Hf2TiMoC4 (C2/m)

The starting structure is that of ZrNbC2 (R-3m), with Zr replaced by Hf and Nb replaced by equal parts of Ti and Mo in one ordered arrangement.

Method
The geometry is from PBEsol (Quantum ESPRESSO, 50 Ry cutoff) under symmetry constraints. Values from the machine-learned potential PET-OMat-S follow a separate relaxation.

Computing times, on virtual CPUs of a shared server
Method | k-points | One run
PBEsol (Quantum ESPRESSO) | 12×12×7 | 3.3 min on 16 CPUs
r2SCAN (GPAW) | 12×12×7 | not given
PET-OMat-S | n/a | under 1 s on 1 CPU
One run is the wall time to compute the 8-atom cell from scratch, at fixed geometry with those k-points, plus any analysis of its bands, orbitals and charges, which differs between methods.

The density of states is a broadened average over interpolated bands, and can be 20% or more from the value at the Fermi level itself. The formation energy's elemental references include diamond-cubic C.

Structure
The crystal is monoclinic (C2/m). Its primitive cell in POSCAR format:
Hf2TiMoC4
1.0
5.2263 -1.5739 -0.006
5.2263 1.5739 -0.006
-0.9512 0 5.3698
C Ti Mo Hf
4 1 1 2
Direct
0.8823 0.8823 0.1276
0.1177 0.1177 0.8724
0.3814 0.3814 0.6271
0.6186 0.6186 0.3729
0.5 0.5 0
0 0 0.5
0.752 0.752 0.751
0.248 0.248 0.249

Stability
At 0 K, PET-OMat-S finds no imaginary vibration in a supercell of 64 atoms.

Properties
Property | Method and value
Formation energy (eV/atom) | PBEsol gives −0.752, PET-OMat-S gives −0.732
Volume per atom (Å³) | PBEsol gives 11.04, PET-OMat-S gives 11.31
Bulk modulus (GPa) | PET-OMat-S gives 261
Density of states at E_F (states/eV per atom) | PBEsol gives 0.34

It has no band gap in PBEsol.